Trigonal AlTa5C6 from first principles

This crystal was derived from HfTa5C6 (P-3m1; itself made from TaC by substitution) by replacing Hf by Al.

Structure relaxed by PBEsol in the program VASP. Relaxed separately: the machine-learned potential PET-OMat-S and r2SCAN (VASP).

Computing times, on virtual CPUs of a shared server
Method | k-points | One run
PBEsol (VASP) | 11×11×2 | 2.4 min on 1 CPU
r2SCAN (VASP) | 11×11×2 | 4 min on 2 CPUs
PET-OMat-S | n/a | under 1 s on 1 CPU
One run is the wall time to compute the 12-atom cell from scratch, at fixed geometry with those k-points, plus any analysis of its bands, orbitals and charges, which differs between methods.

The density of states is a broadened average over interpolated bands, and can be 20% or more from the value at the Fermi level itself. The formation energy's elemental references include diamond-cubic C.

The crystal is trigonal, P-3m1 (No. 164), with a = 3.127 Å, c = 15.260 Å. Its sites are C 2c (0, 0, 0.2470), 2d (1/3, 2/3, 0.4159), 2d (2/3, 1/3, 0.0803); Al 1a (0, 0, 0); Ta 2d (1/3, 2/3, 0.1628), 2d (2/3, 1/3, 0.3309), 1b (0, 0, 1/2).

At 0 K, PET-OMat-S finds no imaginary vibration in a supercell of 48 atoms.

Formation energy (eV/atom): PBEsol gives −0.509, PET-OMat-S gives −0.480, r2SCAN gives −0.578
Volume per atom (Å³): PBEsol gives 10.77, PET-OMat-S gives 11.03, r2SCAN gives 10.92
Bulk modulus (GPa): PET-OMat-S gives 290
Density of states within 0.4 eV of E_F (states/eV per atom): PBEsol gives 0.28, r2SCAN gives 0.26

It has no band gap in PBEsol, and the states at the Fermi level are mainly Ta d.